CoRh2O4 (Fd-3m)

The starting structure is Materials Project mp-546936.

VASP relaxed the atoms and the lattice in PBE+U, with PBE PAW potentials (O, Co, Rh_pv), a 520 eV cutoff, Gaussian smearing of 0.05 eV, U = 3.32 eV on Co d and 5×5×5 k-points along the computed cell's own vectors. r2SCAN was run once at that geometry, with no U, from the same starting spins. The spins are collinear and spin–orbit coupling is left out, so no moment has an orbital part. An atom's moment is the part within a sphere round it, so the atoms' moments needn't add up to the cell's. In a test, such moments on V to Ni lay typically 0.2 to 0.4 μB from measured ordered moments. In a test, a search of spin orders like the one below ended with antiparallel spins for three in four known antiferromagnets, and with parallel ones for seven in eight ferromagnets.

Computing times, on virtual CPUs of a shared Intel Xeon server
Method | k-points | Work | Runs | Total CPU time
PBE+U (VASP) | 5×5×5 | 1 cell of 14 atoms, relaxed | 6 | 2 h
r2SCAN (VASP) | 5×5×5 | 1 cell of 14 atoms, fixed geometry | 1 | 7.6 min
A total includes any relaxation, mostly from another method's geometry, and further runs for band edges, spin states, other properties or references, whose cells and meshes can differ.

The PBE+U formation energy is against the pure elements, each relaxed by the same method but with no U on Co. It includes the fitted corrections of Wang et al. (2021) that the Materials Project uses: −0.687 eV for each O and −1.638 eV for each Co. In a test on known compounds, such values lay typically 0.05 eV per atom from measured enthalpies, and over 0.18 in one case of ten. It doesn't show whether the crystal is stable against other compounds.

The crystal is cubic (Fd-3m). Its 14-atom cell in fractional coordinates:
a, b, c = 6.079, 6.079, 6.079 Å; α, β, γ = 60°, 60°, 60°
O 0.3853 0.8441 0.3853
O 0.3853 0.3853 0.3853
O 0.3853 0.3853 0.8441
O 0.8647 0.8647 0.4059
O 0.8647 0.4059 0.8647
O 0.8441 0.3853 0.3853
O 0.8647 0.8647 0.8647
O 0.4059 0.8647 0.8647
Co 0 0 0
Co 0.25 0.25 0.25
Rh 0.625 0.625 0.125
Rh 0.625 0.625 0.625
Rh 0.625 0.125 0.625
Rh 0.125 0.625 0.625

Spin moments in μB, in the same order of atoms:
PBE+U: −0.03 −0.03 −0.03 0.03 0.03 −0.03 0.03 0.03 2.64 −2.64 0.00 0.00 0.00 0.00
r2SCAN: −0.04 −0.04 −0.04 0.04 0.04 −0.04 0.04 0.04 2.58 −2.58 0.00 0.00 0.00 0.00

Property | Method and value
Net spin moment of the 14-atom cell | PBE+U gives 0.00 μB, r2SCAN gives 0.00 μB
Formation energy | PBE+U gives −1.211 eV/atom
Volume | PBE+U gives 11.34 Å³ per atom

In PBE+U the state given has antiparallel spins that cancel, and a gap at the computed k-points. Its spins started with sizes of 4 μB on Co. The crystal was first relaxed from a start with parallel spins, and two other patterns of signs were then tried at that geometry. The lower lay 9 meV per atom of Co below the first state, so it was relaxed in its turn and is the one given. The first had parallel spins, with a net moment of 6.00 μB for this cell. So small a difference leaves the true order open. The relaxation kept the symmetry of the atoms and their starting spins. Any distortions of under 0.02 Å were then averaged out.

The measured lattice constant a is 8.495 Å (quoted by Brik et al., 2014), while PBE+U gives 8.596 Å. The measured ordered moment of Co is 3.11 μB at 4 K (Ge et al., 2017; it includes the orbital moment), while PBE+U gives 2.64 μB. The measured magnetic order is antiferromagnetic at 4 K (Ge et al., 2017).